Trigonal Pb2Zn2Se3Te from first principles

This crystal was modelled from Cd2Hg2Se3Te (P3m1; itself made from CdSe by substitution) by replacing Hg by Zn, then replacing Cd by Pb.

Method
PBEsol: plane-wave DFT (GPAW), gave the structure
HSE06: hybrid DFT (VASP), at the PBEsol geometry
PET-OMat-S: machine-learned potential, relaxed for itself

Computing times, on virtual CPUs of a shared AMD EPYC server
Method | k-points | One run
PBEsol (GPAW) | 7×7×2 | 3.7 min on 2 CPUs
PBEsol0 (VASP) | 4×4×1 | not given
HSE06 (VASP) | 4×4×1 | not given
PET-OMat-S | n/a | under 1 s on 1 CPU
One run is the wall time to compute the 8-atom cell from scratch, at fixed geometry with those k-points, plus any analysis of its bands, orbitals and charges, which differs between methods.

A machine-learned potential finds that this structure, once disturbed, distorts and gains at least 55 meV per atom. Spin-orbit coupling is left out of the properties listed below, though the crystal holds Pb and Te.

Properties
Property | PBEsol | HSE06 | PET-OMat-S
Band gap (eV) | 0.45 | 0.99 | n/a
Formation energy (eV/atom) | −0.378 | n/a | −0.457
Volume per atom (Å³) | 29.97 | n/a | 31.96
Highest TO phonon at Γ (cm⁻¹) | 215 | n/a | 196

In PBEsol the gap is indirect. The hybrid PBEsol0 in the program VASP disagrees on the band gap, giving 1.52 eV.

Stability
At 0 K, PBEsol finds a vibration that is very soft or unstable.

Structure
{"space_group": "P3m1 (No. 156)", "abc_angstrom": [4.098, 4.098, 16.483], "angles": [90, 90, 120], "sites": [["Se", "1c", 0.6667, 0.3333, 0.4382], ["Se", "1c", 0.6667, 0.3333, 0.9301], ["Se", "1b", 0.3333, 0.6667, 0.734], ["Pb", "1c", 0.6667, 0.3333, 0.2419], ["Pb", "1b", 0.3333, 0.6667, 0.5326], ["Te", "1b", 0.3333, 0.6667, 0.1329], ["Zn", "1c", 0.6667, 0.3333, 0.7751], ["Zn", "1b", 0.3333, 0.6667, 0.967]]}